Relaxed structures: HfPt9Zn2

One point defect at a time was put into HfPt9Zn2: Hf-on-Zn antisite; Pt vacancy (site 4 of 4); B interstitial. The perfect cell has 24 atoms. Its lattice was held, and the atoms relaxed.

A neutral Hf-on-Zn antisite in HfPt9Zn2 (P4/mmm), 24-atom cell, relaxed in r2SCAN:
{"group": "I4mm", "cell": {"a": 5.576, "c": 23.465}, "sites": [["Hf", "2a", 0, 0, 0.0006], ["Hf", "2a", 0, 0, 0.503], ["Hf", "2a", 0, 0, 0.83], ["Pt", "4b", 0, 0.5, 0.0007], ["Pt", "4b", 0, 0.5, 0.1672], ["Pt", "4b", 0, 0.5, 0.3321], ["Pt", "8c", 0.2488, 0.2488, 0.4157], ["Pt", "8c", 0.2489, 0.2489, 0.2486], ["Pt", "8c", 0.25, 0.25, 0.5857], ["Zn", "2a", 0, 0, 0.1673], ["Zn", "2a", 0, 0, 0.3294], ["Zn", "2a", 0, 0, 0.6697]]}

A neutral Hf-on-Zn antisite in HfPt9Zn2 (P4/mmm), 24-atom cell, relaxed in PBEsol:
{"group": "I4mm", "cell": {"a": 5.545, "c": 23.35}, "sites": [["Hf", "2a", 0, 0, 0.0006], ["Hf", "2a", 0, 0, 0.5028], ["Hf", "2a", 0, 0, 0.8302], ["Pt", "4b", 0, 0.5, 0.0007], ["Pt", "4b", 0, 0.5, 0.1672], ["Pt", "4b", 0, 0.5, 0.3321], ["Pt", "8c", 0.2488, 0.2488, 0.4157], ["Pt", "8c", 0.249, 0.249, 0.2486], ["Pt", "8c", 0.25, 0.25, 0.5857], ["Zn", "2a", 0, 0, 0.1673], ["Zn", "2a", 0, 0, 0.3296], ["Zn", "2a", 0, 0, 0.6695]]}

A neutral Pt vacancy (site 4 of 4) in HfPt9Zn2 (P4/mmm), 24-atom cell, relaxed in r2SCAN:
23
Lattice="3.9429 3.9429 0 3.9429 -3.9429 0 -3.9429 0 -11.7324" pbc="T T T"
Hf 0 -3.912 -11.687
Pt 1.969 -1.971 -11.696
Hf 0 -0.031 -11.687
Pt 1.974 1.971 -11.696
Pt -1.971 0 -9.724
Pt 1.971 0 -9.724
Pt 0 1.971 -9.712
Pt 1.961 -1.971 -7.846
Zn 0 -0.067 -7.788
Zn 3.943 0.067 -7.788
Pt 1.982 1.971 -7.846
Pt 0 -1.971 -5.895
Pt -1.971 0 -5.89
Pt 1.971 0 -5.89
Pt 0 1.971 -5.868
Zn 0 -0.005 -4.003
Zn 3.943 0.005 -4.003
Pt 1.985 -1.971 -3.932
Pt 1.958 1.971 -3.932
Pt 3.943 -1.971 -1.967
Pt 1.971 0 -1.967
Pt 5.914 0 -1.967
Pt 3.943 1.971 -2.022

A neutral Pt vacancy (site 4 of 4) in HfPt9Zn2 (P4/mmm), 24-atom cell, relaxed in PBEsol:
23
Lattice="3.9212 3.9212 0 3.9212 -3.9212 0 -3.9212 0 -11.6751" pbc="T T T"
Hf 0 -3.883 -11.625
Pt 1.969 -1.961 -11.644
Hf 0 -0.038 -11.625
Pt 1.953 1.961 -11.644
Pt -1.961 0 -9.676
Pt 1.961 0 -9.676
Pt 0 1.961 -9.664
Pt 1.949 -1.961 -7.803
Zn 0 -0.067 -7.758
Zn 3.921 0.067 -7.758
Pt 1.972 1.961 -7.803
Pt 0 -1.961 -5.86
Pt -1.961 0 -5.859
Pt 1.961 0 -5.859
Pt 0 1.961 -5.85
Zn 0 -0.004 -3.976
Zn 3.921 0.004 -3.976
Pt 1.976 -1.961 -3.915
Pt 1.945 1.961 -3.915
Pt 3.921 -1.961 -1.958
Pt 1.961 0 -1.962
Pt 5.882 0 -1.962
Pt 3.921 1.961 -2.009

A neutral B interstitial in HfPt9Zn2 (P4/mmm), 24-atom cell, relaxed in r2SCAN:
{"group": "I4mm", "cell": {"a": 5.576, "c": 23.465}, "sites": [["B", "2a", 0, 0, 0.9147], ["Hf", "4b", 0, 0.5, 0.0045], ["Pt", "2a", 0, 0, 0.0048], ["Pt", "2a", 0, 0, 0.1681], ["Pt", "2a", 0, 0, 0.3307], ["Pt", "2a", 0, 0, 0.5028], ["Pt", "2a", 0, 0, 0.6686], ["Pt", "2a", 0, 0, 0.8277], ["Pt", "8c", 0.2412, 0.2412, 0.4159], ["Pt", "8c", 0.2487, 0.2487, 0.2484], ["Pt", "8c", 0.2492, 0.2492, 0.5876], ["Zn", "4b", 0, 0.5, 0.1708], ["Zn", "4b", 0, 0.5, 0.3269]]}

A neutral B interstitial in HfPt9Zn2 (P4/mmm), 24-atom cell, relaxed in PBEsol:
{"group": "I4mm", "cell": {"a": 5.545, "c": 23.35}, "sites": [["B", "2a", 0, 0, 0.9152], ["Hf", "4b", 0, 0.5, 0.0042], ["Pt", "2a", 0, 0, 0.0052], ["Pt", "2a", 0, 0, 0.1682], ["Pt", "2a", 0, 0, 0.3305], ["Pt", "2a", 0, 0, 0.5028], ["Pt", "2a", 0, 0, 0.6686], ["Pt", "2a", 0, 0, 0.8277], ["Pt", "8c", 0.2408, 0.2408, 0.4156], ["Pt", "8c", 0.2487, 0.2487, 0.2485], ["Pt", "8c", 0.2491, 0.2491, 0.5876], ["Zn", "4b", 0, 0.5, 0.1706], ["Zn", "4b", 0, 0.5, 0.3274]]}
